Crystal record: Zr3Nb2O10 (C2/m)

Zr3Nb2O10 was modelled from Zr3Ti2O10 (C2/m; itself made from ZrO2 by substitution) by replacing Ti by Nb.

PBEsol: plane-wave DFT (VASP), gave the structure
MACE-MPA-0: machine-learned potential, relaxed for itself

Computing times, on virtual CPUs of a shared server
Method | k-points | One run
PBEsol (VASP) | 9×9×9 | 2.5 min on 16 CPUs
MACE-MPA-0 | n/a | under 1 s on 1 CPU
One run is the wall time to compute the 15-atom cell from scratch, at fixed geometry with those k-points, plus any analysis of its bands, orbitals and charges, which differs between methods.

A machine-learned potential finds that this structure, once disturbed, distorts and gains at least 16 meV per atom. The density of states is a broadened average over interpolated bands, and can be 20% or more from the value at the Fermi level itself. The orbitals' densities at the program's own Fermi level add up to more than the PBEsol density of states. Two such values in three are over 10% too low, and some by half.

data_Zr3Nb2O10
_symmetry_space_group_name_H-M 'C2/m'
_symmetry_Int_Tables_number 12
_cell_length_a 11.782
_cell_length_b 3.558
_cell_length_c 8.687
_cell_angle_alpha 90
_cell_angle_beta 119.72
_cell_angle_gamma 90
loop_
_atom_site_label
_atom_site_fract_x
_atom_site_fract_y
_atom_site_fract_z
O1 0.5977 0 0.1439
O2 0.2005 0 0.0441
O3 0.4004 0 0.3463
O4 0.0024 0 0.7562
O5 0.2 0 0.5502
Nb1 0.3999 0 0.0985
Zr1 0.1998 0 0.2968
Zr2 0 0 0.5

Method | Formation energy (eV/atom) | Volume per atom (Å³) | Bulk modulus (GPa) | Density of states within 0.4 eV of E_F (states/eV per atom)
PBEsol | −3.081 | 10.54 | n/a | 0.48
MACE-MPA-0 | −3.041 | 11.08 | 250 | n/a

It has no band gap in PBEsol, and the states at the Fermi level are mainly Nb d.

At 0 K, MACE-MPA-0 finds it unstable, with imaginary vibration in a supercell of 60 atoms (down to 179i cm⁻¹).